Tetragonal ZnGeN2 from first principles

ZnGeN2 was derived from CaGeN2 (I-42d) by replacing Ca by Zn.

The geometry is from PBEsol (GPAW, 850 eV cutoff) under symmetry constraints. Values from the machine-learned potential PET-OMAD-S follow a separate relaxation.

Computing times, on virtual CPUs of a shared server
Method | k-points | One run
PBEsol (GPAW) | 7×7×7 | 2.6 min on 2 CPUs
PET-OMAD-S | n/a | under 1 s on 1 CPU
One run is the wall time to compute the 8-atom cell from scratch, at fixed geometry with those k-points, plus any analysis of its bands, orbitals and charges, which differs between methods.

The cell's proportions changed by 48% as it relaxed.

The crystal is tetragonal, I-42d (No. 122), with a = 4.548 Å, c = 8.792 Å. Its sites are N 8d (1/4, 0.278, 0.375); Zn 4b (0, 0, 1/2); Ge 4a (0, 0, 0). Zn has 4 N at 2.02 Å; Ge has 4 N at 1.88 Å.

At 0 K, PET-OMAD-S finds no imaginary vibration in a supercell of 64 atoms.

Property | PBEsol | PET-OMAD-S
Band gap (eV) | 1.54 | n/a
Formation energy (eV/atom) | −0.297 | −0.337
Volume per atom (Å³) | 11.36 | 11.30
Bulk modulus (GPa) | n/a | 175
Harmonic-mean electron mass (m_e) | 0.166 | n/a
Harmonic-mean hole mass (m_e) | 0.38 | n/a

In PBEsol the gap is direct; the valence edge is mainly N p. Local-orbital PBEsol in the program SIESTA disagrees on the formation energy, giving −0.507 eV/atom.

A sample of this composition has been made, with a cell that fits Pna21 (Blanton et al., 2017).